Relaxed structures: Hf3N4

Films of Hf3N4 with (001) faces were cut to different thicknesses. Each has the bulk's composition, and bare surfaces. The in-plane lattice was held at the bulk's, and all atoms relaxed.

Hf3N4 (C2/m), relaxed in HSE06:
{"group": "C2/m", "cell": {"a": 10.587, "b": 3.202, "c": 5.635, "beta": 105.58}, "sites": [["Hf", "2a", 0, 0, 0], ["Hf", "4i", 0.2275, 0, 0.7265], ["N", "4i", 0.1202, 0.5, 0.891], ["N", "4i", 0.1552, 0, 0.3397]]}

Hf3N4 (C2/m), relaxed in r2SCAN+rVV10:
{"group": "C2/m", "cell": {"a": 10.547, "b": 3.194, "c": 5.62, "beta": 105.49}, "sites": [["Hf", "2a", 0, 0, 0], ["Hf", "4i", 0.2269, 0, 0.7261], ["N", "4i", 0.12, 0.5, 0.8896], ["N", "4i", 0.1543, 0, 0.3403]]}

The (001) surface of Hf3N4 (C2/m), 5.4 Å film, relaxed in HSE06:
7
Lattice="3.2017 0 0 -1.6009 5.2918 0 0 0 16.6854" pbc="T T F"
N 0 2.661 6.541
Hf 1.601 3.806 6.968
N 1.601 0.037 7.785
Hf 0 1.497 8.343
N 1.601 2.957 8.901
Hf 0 4.48 9.718
N 0 0.334 10.144

The (001) surface of Hf3N4 (C2/m), 5.4 Å film, relaxed in PBEsol:
7
Lattice="3.1843 0 0 -1.5922 5.2594 0 0 0 16.6854" pbc="T T F"
N 0 2.63 6.541
Hf 1.592 3.789 6.976
N 1.592 0.032 7.78
Hf 0 1.488 8.343
N 1.592 2.945 8.905
Hf 0 4.447 9.709
N 0 0.346 10.144

The (001) surface of Hf3N4 (C2/m), 5.4 Å film, relaxed in r2SCAN:
7
Lattice="3.2013 0 0 -1.6006 5.2907 0 0 0 16.6854" pbc="T T F"
N 0 2.656 6.538
Hf 1.601 3.804 6.967
N 1.601 0.037 7.786
Hf 0 1.497 8.343
N 1.601 2.958 8.899
Hf 0 4.481 9.719
N 0 0.339 10.148

The (001) surface of Hf3N4 (C2/m), 5.4 Å film, relaxed in r2SCAN+rVV10:
7
Lattice="3.1931 0 0 -1.5966 5.2744 0 0 0 16.6854" pbc="T T F"
N 0 2.643 6.537
Hf 1.597 3.796 6.966
N 1.597 0.035 7.786
Hf 0 1.492 8.343
N 1.597 2.95 8.899
Hf 0 4.463 9.72
N 0 0.342 10.149

The (001) surface of Hf3N4 (C2/m), 10.8 Å film, relaxed in HSE06:
14
Lattice="3.2017 0 0 -1.6009 5.2918 0 0 0 22.093" pbc="T T F"
N 0 2.645 6.531
Hf 1.601 3.786 6.981
N 1.601 0.036 7.732
Hf 0 1.408 8.244
N 1.601 2.942 8.905
Hf 0 4.287 9.838
N 0 0.36 10.171
N 0 4.132 11.922
Hf 0 0.205 12.255
N 1.601 1.55 13.188
Hf 0 3.084 13.849
N 1.601 4.456 14.361
Hf 1.601 0.706 15.112
N 0 1.847 15.562

The (001) surface of Hf3N4 (C2/m), 10.8 Å film, relaxed in PBEsol:
14
Lattice="3.1843 0 0 -1.5922 5.2594 0 0 0 22.093" pbc="T T F"
N 0 2.621 6.539
Hf 1.592 3.772 7.001
N 1.592 0.035 7.737
Hf 0 1.401 8.253
N 1.592 2.929 8.919
Hf 0 4.259 9.841
N 0 0.376 10.178
N 0 4.089 11.915
Hf 0 0.206 12.252
N 1.592 1.536 13.174
Hf 0 3.064 13.84
N 1.592 4.43 14.356
Hf 1.592 0.692 15.092
N 0 1.843 15.554

The (001) surface of Hf3N4 (C2/m), 10.8 Å film, relaxed in r2SCAN:
14
Lattice="3.2013 0 0 -1.6006 5.2907 0 0 0 22.093" pbc="T T F"
N 0 2.645 6.529
Hf 1.601 3.789 6.982
N 1.601 0.041 7.731
Hf 0 1.408 8.242
N 1.601 2.948 8.906
Hf 0 4.286 9.84
N 0 0.368 10.174
N 0 4.123 11.919
Hf 0 0.206 12.253
N 1.601 1.544 13.187
Hf 0 3.083 13.851
N 1.601 4.451 14.363
Hf 1.601 0.702 15.111
N 0 1.846 15.564

The (001) surface of Hf3N4 (C2/m), 10.8 Å film, relaxed in r2SCAN+rVV10:
14
Lattice="3.1931 0 0 -1.5966 5.2744 0 0 0 22.093" pbc="T T F"
N 0 2.631 6.532
Hf 1.597 3.779 6.985
N 1.597 0.037 7.735
Hf 0 1.404 8.249
N 1.597 2.937 8.912
Hf 0 4.268 9.842
N 0 0.373 10.176
N 0 4.105 11.917
Hf 0 0.209 12.251
N 1.597 1.541 13.181
Hf 0 3.074 13.844
N 1.597 4.44 14.358
Hf 1.597 0.698 15.108
N 0 1.846 15.561

The (001) surface of Hf3N4 (C2/m), 16.2 Å film, relaxed in HSE06:
21
Lattice="3.2017 0 0 -1.6009 5.2918 0 0 0 27.5007" pbc="T T F"
N 0 2.638 6.52
Hf 1.601 3.779 6.968
N 1.601 0.029 7.723
Hf 0 1.404 8.237
N 1.601 2.935 8.892
Hf 0 4.288 9.821
N 0 0.35 10.163
N 0 4.121 11.908
Hf 0 0.181 12.26
N 1.601 1.559 13.156
Hf 0 2.995 13.75
N 1.601 4.431 14.345
Hf 1.601 0.517 15.241
N 0 1.869 15.593
N 1.601 0.347 17.337
Hf 0 1.701 17.68
N 1.601 3.054 18.609
Hf 0 4.585 19.264
N 0 0.669 19.777
Hf 1.601 2.21 20.533
N 0 3.352 20.981

The (001) surface of Hf3N4 (C2/m), 16.2 Å film, relaxed in PBEsol:
21
Lattice="3.1843 0 0 -1.5922 5.2594 0 0 0 27.5007" pbc="T T F"
N 0 2.622 6.539
Hf 1.592 3.774 6.999
N 1.592 0.037 7.739
Hf 0 1.405 8.257
N 1.592 2.931 8.916
Hf 0 4.269 9.833
N 0 0.374 10.181
N 0 4.085 11.91
Hf 0 0.185 12.268
N 1.592 1.549 13.151
Hf 0 2.976 13.75
N 1.592 4.404 14.349
Hf 1.592 0.509 15.233
N 0 1.868 15.591
N 1.592 0.319 17.32
Hf 0 1.684 17.668
N 1.592 3.022 18.585
Hf 0 4.548 19.244
N 0 0.657 19.762
Hf 1.592 2.179 20.502
N 0 3.331 20.962

The (001) surface of Hf3N4 (C2/m), 16.2 Å film, relaxed in r2SCAN:
21
Lattice="3.2013 0 0 -1.6006 5.2907 0 0 0 27.5007" pbc="T T F"
N 0 2.643 6.519
Hf 1.601 3.787 6.97
N 1.601 0.039 7.723
Hf 0 1.409 8.236
N 1.601 2.946 8.894
Hf 0 4.293 9.823
N 0 0.363 10.167
N 0 4.118 11.906
Hf 0 0.186 12.259
N 1.601 1.559 13.152
Hf 0 2.994 13.75
N 1.601 4.429 14.349
Hf 1.601 0.512 15.242
N 0 1.871 15.594
N 1.601 0.334 17.334
Hf 0 1.696 17.677
N 1.601 3.043 18.607
Hf 0 4.579 19.265
N 0 0.659 19.778
Hf 1.601 2.201 20.531
N 0 3.346 20.982

The (001) surface of Hf3N4 (C2/m), 16.2 Å film, relaxed in r2SCAN+rVV10:
21
Lattice="3.1931 0 0 -1.5966 5.2744 0 0 0 27.5007" pbc="T T F"
N 0 2.627 6.527
Hf 1.597 3.776 6.978
N 1.597 0.034 7.733
Hf 0 1.403 8.249
N 1.597 2.934 8.905
Hf 0 4.274 9.83
N 0 0.366 10.174
N 0 4.099 11.908
Hf 0 0.188 12.26
N 1.597 1.554 13.15
Hf 0 2.985 13.75
N 1.597 4.416 14.351
Hf 1.597 0.508 15.24
N 0 1.871 15.592
N 1.597 0.329 17.327
Hf 0 1.696 17.67
N 1.597 3.036 18.596
Hf 0 4.567 19.252
N 0 0.662 19.768
Hf 1.597 2.194 20.523
N 0 3.342 20.973
